Monoclinic Dy8Fe5C12 from first principles

The starting structure is that of Dy8Rh5C12 (C2/m), with Rh replaced by Fe.

VASP relaxed the atoms and the lattice in PBE, with PBE PAW potentials (C, Fe_pv, Dy_3), a 520 eV cutoff, Gaussian smearing of 0.1 eV and 7×4×7 k-points along the computed cell's own vectors. The spins are collinear and spin–orbit coupling is left out, so no moment has an orbital part. An atom's moment is the part within a sphere round it, so the atoms' moments needn't add up to the cell's. In a test, such moments on V to Ni lay typically 0.2 to 0.4 μB from measured ordered moments. In a test, a search of spin orders like the one below ended with antiparallel spins for three in four known antiferromagnets, and with parallel ones for seven in eight ferromagnets.

Computing times, on virtual CPUs of a shared Intel Xeon server
Method | k-points | Work | Runs | Total CPU time
PBE (VASP) | 7×4×7 | 1 cell of 25 atoms, relaxed | 6 | 14 h
A total includes any relaxation, mostly from another method's geometry, and further runs for band edges, spin states, other properties or references, whose cells and meshes can differ.

The 4f electrons of Dy are frozen in the core, as in Dy³⁺, so no computed moment includes theirs. By Hund's rules the free ion has 10 μB, from spin and orbit together, and a crystal's field can lower that. The PBE formation energy is against the pure elements, each relaxed by the same method, and has no fitted corrections. In a test on known compounds, such values lay typically 0.05 eV per atom from measured enthalpies, and over 0.18 in one case of ten. It doesn't show whether the crystal is stable against other compounds.

Property | Method and value
Net spin moment of the 25-atom cell, without the 4f electrons of Dy | PBE gives 5.80 μB
Formation energy | PBE gives −0.210 eV/atom
Volume | PBE gives 14.21 Å³ per atom

In PBE the state given has parallel spins, and no gap or one of under 0.1 eV. Its spins started with sizes of 3 μB on Fe. The crystal was first relaxed from a start with parallel spins, and two other patterns of signs were then tried at that geometry. The first state is the one given. The nearest other had antiparallel spins that don't cancel, with a net moment of 0.82 μB for this cell, and lay 19 meV per atom of Fe above it. An order that wasn't tried may lie lower. The relaxation kept the symmetry of the atoms and their starting spins. Any distortions of under 0.02 Å were then averaged out.

The crystal is monoclinic, C2/m (No. 12), with a = 27.675 Å, b = 3.566 Å, c = 7.204 Å, β = 91.4°. These and the sites are of the conventional cell, and the computed one has 25 atoms.

Element | Site | Position | Spin moment in PBE, without the 4f electrons of Dy (μB)
C | 4i | 0.0234, 0, 0.7633 | −0.02
C | 4i | 0.0508, 0, 0.6115 | −0.04
C | 4i | 0.1671, 0, 0.3696 | −0.03
C | 4i | 0.2161, 0, 0.3706 | −0.02
C | 4i | 0.8423, 0, 0.0536 | −0.04
C | 4i | 0.7973, 0, 0.1250 | −0.03
Fe | 2a | 0, 0, 0 | 1.42
Fe | 4i | 0.1076, 0, 0.4786 | 1.29
Fe | 4i | 0.1180, 0, 0.1528 | 1.60
Dy | 4i | 0.7075, 0, 0.1299 | −0.03
Dy | 4i | 0.3003, 0, 0.3860 | −0.04
Dy | 4i | 0.4152, 0, 0.1562 | −0.13
Dy | 4i | 0.5425, 0, 0.3100 | −0.19